Relaxed structures: MgGeBr6

In a sheet of MgGeBr6, one Ge atom in 4 was replaced by Fe or Sn. All runs used one cell of 32 atoms, in which the atoms and the in-plane lattice relaxed.

A sheet of MgGeBr6, relaxed in PBE (VASP):
32
Lattice="13.3196 0 0 -6.6598 11.5351 0 0 0 15.9531" pbc="T T F"
Br -1.102 2.117 6.492
Br 5.558 2.117 6.492
Br 2.048 3.754 6.492
Br 8.707 3.754 6.492
Br -0.945 5.664 6.492
Br 5.714 5.664 6.492
Br -4.432 7.885 6.492
Br 2.228 7.885 6.492
Br -1.282 9.522 6.492
Br 5.378 9.522 6.492
Br -4.275 11.431 6.492
Br 2.385 11.431 6.492
Mg 3.33 1.923 7.974
Mg 9.99 1.923 7.974
Ge 0 3.845 7.974
Ge 6.66 3.845 7.974
Mg 0 7.69 7.974
Mg 6.66 7.69 7.974
Ge -3.33 9.613 7.974
Ge 3.33 9.613 7.974
Br 1.102 2.117 9.456
Br 7.762 2.117 9.456
Br -2.048 3.754 9.456
Br 4.612 3.754 9.456
Br 0.945 5.664 9.456
Br 7.605 5.664 9.456
Br -2.228 7.885 9.456
Br 4.432 7.885 9.456
Br -5.378 9.522 9.456
Br 1.282 9.522 9.456
Br -2.385 11.431 9.456
Br 4.275 11.431 9.456

Fe substituting for Ge in a sheet of MgGeBr6, 1 in 4, spin-polarized, relaxed in PBE (VASP):
32
Lattice="13.2797 0 0 -6.6398 11.5005 0 0 0 15.9531" pbc="T T F"
Br 5.535 2.111 6.491
Br -1.087 2.198 6.53
Br 1.96 3.71 6.53
Br 8.688 3.753 6.491
Br -0.873 5.592 6.53
Br 5.689 5.649 6.49
Br -4.417 7.852 6.49
Br 2.227 7.85 6.491
Br -1.275 9.488 6.491
Br 5.368 9.499 6.49
Br -4.275 11.397 6.491
Br 2.381 11.402 6.491
Mg 3.305 1.925 7.974
Mg 9.975 1.925 7.974
Fe 0 3.834 7.974
Ge 6.64 3.836 7.974
Mg 0 7.65 7.974
Mg 6.64 7.667 7.974
Ge -3.322 9.583 7.974
Ge 3.322 9.583 7.974
Br 1.087 2.198 9.418
Br -1.96 3.71 9.418
Br 0.873 5.592 9.418
Br 7.745 2.111 9.456
Br 4.592 3.753 9.457
Br 7.591 5.649 9.457
Br -2.227 7.85 9.457
Br 4.417 7.852 9.457
Br -5.368 9.499 9.457
Br 1.275 9.488 9.456
Br -2.381 11.402 9.456
Br 4.274 11.397 9.457

Sn substituting for Ge in a sheet of MgGeBr6, 1 in 4, relaxed in PBE (VASP):
32
Lattice="13.3944 0 0 -6.6972 11.5999 0 0 0 15.9531" pbc="T T F"
Br 12.192 2.076 6.418
Br 2.152 3.72 6.418
Br -0.949 5.803 6.418
Br 5.615 2.128 6.49
Br 8.753 3.774 6.506
Br 5.761 5.694 6.49
Br -4.463 7.942 6.49
Br 2.241 7.932 6.506
Br -1.302 9.599 6.49
Br 5.399 9.563 6.49
Br -4.297 11.493 6.506
Br 2.384 11.473 6.49
Mg 3.391 1.909 7.974
Mg 10.003 1.909 7.974
Sn 0 3.867 7.974
Ge 6.697 3.87 7.974
Mg 6.697 7.733 7.974
Mg 0 7.782 7.974
Ge -3.351 9.665 7.974
Ge 3.351 9.665 7.974
Br 4.641 3.774 9.441
Br -2.241 7.932 9.441
Br 4.297 11.493 9.441
Br 1.203 2.076 9.529
Br 7.779 2.128 9.457
Br 11.242 3.72 9.529
Br 7.633 5.694 9.457
Br 0.949 5.803 9.529
Br 4.463 7.942 9.457
Br -5.399 9.563 9.457
Br 1.302 9.599 9.457
Br -2.384 11.473 9.457
